Magnetic moments of FeI2O6 (P21)

The starting structure is that of MgI2O6 (P21), with Mg replaced by Fe.

VASP relaxed the atoms and the lattice in PBE+U, with PBE PAW potentials (O, Fe_pv, I), a 520 eV cutoff, Gaussian smearing of 0.05 eV, U = 5.3 eV on Fe d and 4×4×3 k-points along the computed cell's own vectors. r2SCAN was run once at that geometry, with no U, from the same starting spins. The spins are collinear and spin–orbit coupling is left out, so no moment has an orbital part. An atom's moment is the part within a sphere round it, so the atoms' moments needn't add up to the cell's. In a test, such moments on V to Ni lay typically 0.2 to 0.4 μB from measured ordered moments. In a test, a search of spin orders like the one below ended with antiparallel spins for three in four known antiferromagnets, and with parallel ones for seven in eight ferromagnets.

Computing times, on virtual CPUs of a shared Intel Xeon server
Method | k-points | Work | Runs | Total CPU time
PBE+U (VASP) | 4×4×3 | 1 cell of 18 atoms, relaxed | 10 | 5.2 h
r2SCAN (VASP) | 4×4×3 | 1 cell of 18 atoms, fixed geometry | 1 | 74 min
A total includes any relaxation, mostly from another method's geometry, and further runs for band edges, spin states, other properties or references, whose cells and meshes can differ.

The PBE+U formation energy is against the pure elements, each relaxed by the same method but with no U on Fe. It includes the fitted corrections of Wang et al. (2021) that the Materials Project uses: −0.687 eV for each O and −2.256 eV for each Fe. In a test on known compounds, such values lay typically 0.05 eV per atom from measured enthalpies, and over 0.18 in one case of ten. It doesn't show whether the crystal is stable against other compounds.

Net spin moment of the 18-atom cell: PBE+U gives 0.00 μB, r2SCAN gives 0.00 μB
Formation energy: PBE+U gives −1.040 eV/atom
Volume: PBE+U gives 16.08 Å³ per atom

In PBE+U the state given has antiparallel spins that cancel, and a gap at the computed k-points. Its spins started with sizes of 5 μB on Fe. The crystal was first relaxed from a start with parallel spins, and one other pattern of signs was then tried at that geometry. That lay 1 meV per atom of Fe below the first state, so it was relaxed in its turn and is the one given. The first had parallel spins, with a net moment of 8.00 μB for this cell. So small a difference leaves the true order open. The relaxation kept the symmetry of the atoms and their starting spins. Any distortions of under 0.02 Å were then averaged out.

The crystal is monoclinic (P21). Its 18-atom cell in JSON:
{"lattice_angstrom": [[5.5592, 0.0, -0.0267], [0.0, 5.4126, 0.0], [-0.0926, 0.0, 9.6213]], "species": ["O", "O", "O", "O", "O", "O", "O", "O", "O", "O", "O", "O", "Fe", "Fe", "I", "I", "I", "I"], "fractional": [[0.4072, 0.2082, 0.7255], [0.3605, 0.1284, 0.437], [0.0506, 0.7079, 0.4042], [0.9494, 0.2079, 0.5958], [0.9712, 0.1301, 0.195], [0.8499, 0.1929, 0.9185], [0.6395, 0.6284, 0.563], [0.5928, 0.7082, 0.2745], [0.5116, 0.6519, 0.881], [0.4884, 0.1519, 0.119], [0.1501, 0.6929, 0.0815], [0.0288, 0.6301, 0.805], [0.2699, 0.917, 0.2554], [0.7301, 0.417, 0.7446], [0.228, 0.0234, 0.6001], [0.772, 0.5234, 0.3999], [0.7641, 0.9933, 0.0643], [0.2359, 0.4933, 0.9357]]}

Spin moments in μB, in the same order of atoms:
PBE+U: 0.00 0.01 0.01 −0.01 0.01 0.00 −0.01 0.00 −0.01 0.01 0.00 −0.01 3.75 −3.75 −0.01 0.01 0.00 0.00
r2SCAN: −0.02 0.02 0.02 −0.02 0.04 0.00 −0.02 0.02 −0.03 0.03 0.00 −0.04 3.65 −3.65 −0.02 0.02 0.00 0.00